Relaxed structures: YAlSi2

Films of YAlSi2 with (10-11) faces were cut to different thicknesses. Each has the bulk's composition, and bare surfaces. Indices refer to the conventional cell of the ordered crystal (P-3m1). The in-plane lattice was held at the bulk's, and all atoms relaxed.

The (10-11) surface of YAlSi2 (P-3m1), 6.7 Å film, relaxed in r2SCAN:
16
Lattice="4.1094 0 0 -2.0547 11.3107 0 0 0 19.2127" pbc="T T F"
Al 0 6.881 6.499
Si 0 4.503 6.986
Y 2.055 9.458 7.126
Si 2.055 0.423 7.365
Si 0 0.562 8.627
Y 2.055 3.089 8.675
Si 0 8.211 8.687
Al 0 5.715 9.109
Al 2.055 7.935 10.104
Si 2.055 5.439 10.525
Y 0 10.561 10.538
Si 0 1.778 10.586
Si 2.055 1.917 11.848
Y 0 4.192 12.086
Si 2.055 9.147 12.227
Al 2.055 6.769 12.713

The (10-11) surface of YAlSi2 (P-3m1), 6.7 Å film, relaxed in PBEsol:
16
Lattice="4.1106 0 0 -2.0553 11.0702 0 0 0 19.2127" pbc="T T F"
Al 0 6.687 6.513
Si 0 4.298 6.999
Y 2.055 9.24 7.12
Si 2.055 0.374 7.372
Si 0 0.578 8.597
Y 2.055 2.991 8.746
Si 0 8.042 8.677
Al 0 5.536 9.12
Al 2.055 7.825 10.093
Si 2.055 5.318 10.536
Y 0 10.37 10.466
Si 0 1.712 10.616
Si 2.055 1.916 11.841
Y 0 4.121 12.092
Si 2.055 9.063 12.213
Al 2.055 6.673 12.699

The (10-11) surface of YAlSi2 (P-3m1), 10.1 Å film, relaxed in r2SCAN:
24
Lattice="4.1094 0 0 -2.0547 11.3107 0 0 0 22.5837" pbc="T T F"
Al 0 6.82 6.514
Si 0 4.417 7.033
Y 2.055 9.527 7.08
Si 2.055 0.474 7.317
Si 0 0.678 8.561
Si 0 8.23 8.62
Y 2.055 3.116 8.794
Al 0 5.726 9.11
Al 2.055 7.97 9.965
Y 0 10.601 10.335
Si 2.055 5.508 10.546
Si 0 1.781 10.653
Si 2.055 1.729 11.93
Si 2.055 9.313 12.037
Y 0 4.219 12.248
Al 2.055 6.851 12.618
Al 0 9.095 13.473
Y 0 0.394 13.789
Si 2.055 2.832 14.023
Si 0 6.59 13.963
Si 0 3.036 15.267
Y 2.055 5.293 15.504
Si 0 10.404 15.551
Al 0 8 16.07

The (10-11) surface of YAlSi2 (P-3m1), 10.1 Å film, relaxed in PBEsol:
24
Lattice="4.1106 0 0 -2.0553 11.0702 0 0 0 22.5837" pbc="T T F"
Al 0 6.593 6.54
Si 0 4.167 7.06
Y 2.055 9.29 7.091
Si 2.055 0.391 7.318
Si 0 0.68 8.528
Si 0 8.035 8.609
Y 2.055 2.974 8.906
Al 0 5.522 9.132
Al 2.055 7.81 9.955
Y 0 10.392 10.322
Si 2.055 5.355 10.565
Si 0 1.679 10.679
Si 2.055 1.756 11.905
Si 2.055 9.151 12.019
Y 0 4.114 12.262
Al 2.055 6.696 12.629
Al 0 8.983 13.452
Y 0 0.461 13.678
Si 0 6.471 13.974
Si 2.055 2.755 14.056
Si 0 3.044 15.265
Y 2.055 5.215 15.493
Si 0 10.338 15.524
Al 0 7.913 16.044

The (10-11) surface of YAlSi2 (P-3m1), 13.5 Å film, relaxed in r2SCAN:
32
Lattice="4.1094 0 0 -2.0547 11.3107 0 0 0 25.9547" pbc="T T F"
Al 0 6.832 6.533
Si 0 4.435 7.076
Y 2.055 9.536 7.096
Si 2.055 0.48 7.263
Si 0 0.739 8.488
Si 0 8.247 8.635
Y 2.055 3.122 8.829
Al 0 5.734 9.16
Al 2.055 7.961 9.96
Y 0 10.681 10.306
Si 0 1.752 10.63
Si 2.055 5.517 10.611
Si 2.055 1.865 11.874
Si 2.055 9.373 11.983
Y 0 4.163 12.331
Al 2.055 6.913 12.642
Al 0 9.077 13.313
Y 0 0.517 13.624
Si 0 6.617 13.971
Si 2.055 2.814 14.081
Si 0 2.928 15.324
Si 0 10.474 15.344
Y 2.055 5.31 15.649
Al 0 8.03 15.995
Al 2.055 10.256 16.794
Y 2.055 1.558 17.126
Si 2.055 7.743 17.32
Si 0 3.941 17.467
Si 2.055 4.2 18.692
Si 0 0.245 18.879
Y 0 6.455 18.858
Al 2.055 9.158 19.421

The (10-11) surface of YAlSi2 (P-3m1), 13.5 Å film, relaxed in PBEsol:
32
Lattice="4.1106 0 0 -2.0553 11.0702 0 0 0 25.9547" pbc="T T F"
Al 0 6.59 6.559
Si 0 4.174 7.102
Y 2.055 9.283 7.12
Si 2.055 0.401 7.293
Si 0 0.703 8.497
Si 0 8.027 8.63
Y 2.055 2.989 8.916
Al 0 5.515 9.182
Al 2.055 7.778 9.96
Y 0 10.423 10.308
Si 2.055 5.344 10.631
Si 0 1.667 10.663
Si 2.055 1.82 11.879
Si 2.055 9.189 11.973
Y 0 4.069 12.343
Al 2.055 6.74 12.657
Al 0 8.91 13.298
Y 0 0.511 13.611
Si 0 6.462 13.982
Si 2.055 2.76 14.076
Si 0 2.913 15.292
Si 0 10.306 15.324
Y 2.055 5.228 15.647
Al 0 7.872 15.995
Al 2.055 10.135 16.773
Y 2.055 1.591 17.038
Si 2.055 7.624 17.325
Si 0 3.877 17.458
Si 2.055 4.179 18.661
Y 0 6.368 18.835
Si 0 0.407 18.853
Al 2.055 9.061 19.396

The (10-11) surface of YAlSi2 (P-3m1), 16.9 Å film, relaxed in r2SCAN:
40
Lattice="4.1094 0 0 -2.0547 11.3107 0 0 0 29.3257" pbc="T T F"
Al 0 6.862 6.533
Si 0 4.473 7.089
Y 2.055 9.542 7.087
Si 2.055 0.518 7.256
Si 0 0.734 8.483
Si 0 8.273 8.643
Y 2.055 3.15 8.805
Al 0 5.763 9.174
Al 2.055 7.988 9.965
Y 0 10.69 10.295
Si 0 1.787 10.591
Si 2.055 5.555 10.631
Si 2.055 1.908 11.813
Si 2.055 9.398 11.992
Y 0 4.19 12.33
Al 2.055 6.93 12.678
Al 0 9.077 13.299
Y 0 0.576 13.596
Si 2.055 2.83 14.031
Si 0 6.638 14.028
Si 0 3.02 15.295
Si 0 10.522 15.297
Y 2.055 5.273 15.73
Al 0 8.084 16.026
Al 2.055 10.23 16.648
Y 2.055 1.66 16.996
Si 2.055 7.763 17.334
Si 0 3.941 17.513
Si 0 0.294 18.695
Si 2.055 4.063 18.735
Y 0 6.471 19.031
Al 2.055 9.172 19.36
Al 2.055 0.086 20.152
Y 0 2.7 20.521
Si 0 8.888 20.683
Si 2.055 5.116 20.843
Si 0 5.332 22.07
Si 2.055 1.377 22.237
Y 2.055 7.618 22.239
Al 0 10.298 22.792

The (10-11) surface of YAlSi2 (P-3m1), 16.9 Å film, relaxed in PBEsol:
40
Lattice="4.1106 0 0 -2.0553 11.0702 0 0 0 29.3257" pbc="T T F"
Al 0 6.601 6.569
Si 0 4.191 7.122
Y 2.055 9.273 7.121
Si 2.055 0.414 7.293
Si 0 0.687 8.496
Si 0 8.035 8.645
Y 2.055 2.99 8.909
Al 0 5.526 9.202
Al 2.055 7.784 9.972
Y 0 10.417 10.31
Si 0 1.672 10.641
Si 2.055 5.359 10.655
Si 2.055 1.843 11.838
Si 2.055 9.19 11.988
Y 0 4.074 12.345
Al 2.055 6.736 12.699
Al 0 8.888 13.293
Y 0 0.539 13.597
Si 2.055 2.759 14.044
Si 0 6.458 14.043
Si 0 2.967 15.282
Si 0 10.337 15.282
Y 2.055 5.186 15.729
Al 0 7.908 16.033
Al 2.055 10.059 16.627
Y 2.055 1.652 16.981
Si 2.055 7.605 17.338
Si 0 3.882 17.488
Si 0 0.366 18.671
Si 2.055 4.053 18.685
Y 0 6.379 19.016
Al 2.055 9.012 19.354
Al 2.055 0.199 20.124
Y 0 2.735 20.417
Si 0 8.76 20.681
Si 2.055 5.038 20.83
Si 0 5.312 22.032
Si 2.055 1.534 22.203
Y 2.055 7.523 22.204
Al 0 10.194 22.757
